Relaxed structures: Li2MnF6

One point defect at a time was put into Li2MnF6: Li vacancy; F vacancy (site 1 of 2); F vacancy (site 2 of 2). The perfect cell has 36 atoms. Its lattice was held, and the atoms relaxed.

A neutral Li vacancy in Li2MnF6 (P42/mnm), 36-atom cell, spin-polarized, relaxed in PBEsol (VASP):
35
Lattice="-4.5699 4.5699 0 -4.5699 -4.5699 0 4.5699 0 8.7805" pbc="T T T"
F -3.285 -3.285 0.003
F -1.285 -1.285 0.003
Mn 0 0 0.024
F -0.9 0.9 1.246
F -3.67 3.67 1.246
F -3.701 -0.869 1.32
F -5.438 0.869 1.32
Li -2.285 -2.285 1.463
Li -2.285 2.285 1.457
Li -4.57 0 2.958
F -3.146 -3.146 3.098
F -5.982 -1.412 3.084
F -1.424 -1.424 3.098
F -3.158 1.412 3.084
Mn -2.285 -2.285 4.378
F -3.568 -1.002 4.402
F 1.037 -1.037 4.425
F -5.572 1.002 4.402
F -1.037 1.037 4.425
Mn -2.285 2.285 4.407
F -1.412 -1.412 5.722
Li 0 0 5.697
F -3.159 1.411 5.735
F 1.412 1.412 5.722
F -1.411 3.159 5.735
Li -4.57 0 5.848
Li -2.285 -2.285 7.332
F -0.866 -3.704 7.449
F -3.704 -0.866 7.449
F 0.872 -0.872 7.444
F -0.872 0.872 7.444
Li -2.285 2.285 7.363
F -1.279 -1.279 8.769
Mn 0 0 8.765
F 1.279 1.279 8.769

A neutral F vacancy (site 1 of 2) in Li2MnF6 (P42/mnm), 36-atom cell, spin-polarized, relaxed in PBEsol (VASP):
35
Lattice="-4.5699 4.5699 0 -4.5699 -4.5699 0 4.5699 0 8.7805" pbc="T T T"
F -5.792 -1.366 0.01
Mn 0 0 0.047
F -3.204 1.222 0.01
F -3.286 -3.262 0.083
F -1.308 -1.284 0.083
F -5.262 0.692 1.446
F -0.867 0.867 1.381
Li -2.281 2.281 1.401
F -3.692 3.692 1.365
Li -2.012 -2.558 1.46
F -3.159 -3.13 3.03
F -5.989 -1.395 3.034
F -1.44 -1.411 3.03
Li -0.01 0.01 2.976
F -3.175 1.419 3.034
Li -4.664 0.094 3.122
F -1.02 1.02 4.347
Mn -2.321 -2.249 4.39
F -3.605 -0.965 4.36
F 0.979 -0.979 4.357
F -5.608 1.038 4.439
Mn -2.306 2.306 4.364
F -1.463 -1.372 5.711
F -3.194 1.429 5.674
F 1.372 1.463 5.711
F -1.429 3.194 5.674
Li -0.074 0.074 5.821
Li -4.566 -0.004 5.876
F 0.887 -0.887 7.323
F -0.967 0.967 7.269
Li -2.29 2.29 7.3
Li -2.271 -2.299 7.389
F -0.852 -3.718 7.474
F -3.694 -0.876 7.506
Mn 0.007 -0.007 8.661

A neutral F vacancy (site 2 of 2) in Li2MnF6 (P42/mnm), 36-atom cell, spin-polarized, relaxed in PBEsol (VASP):
{"group": "Imm2", "cell": {"a": 6.463, "b": 17.561, "c": 6.463}, "sites": [["F", "2a", 0, 0, 0.2103], ["F", "2a", 0, 0, 0.7714], ["F", "2b", 0, 0.5, 0.1723], ["F", "4d", 0, 0.1729, 0.1917], ["F", "4d", 0, 0.1745, 0.809], ["F", "4d", 0, 0.3233, 0.1997], ["F", "4d", 0, 0.3266, 0.8176], ["F", "8e", 0.1916, 0.0758, 0.4875], ["F", "8e", 0.192, 0.4235, 0.506], ["F", "8e", 0.219, 0.2504, 0.5039], ["Li", "4d", 0, 0.0812, 0.9963], ["Li", "4d", 0, 0.1688, 0.498], ["Li", "4d", 0, 0.3333, 0.5104], ["Li", "4d", 0, 0.4116, 0.0271], ["Mn", "2a", 0, 0, 0.4905], ["Mn", "2b", 0, 0.5, 0.4781], ["Mn", "4d", 0, 0.2489, 0.0034]]}
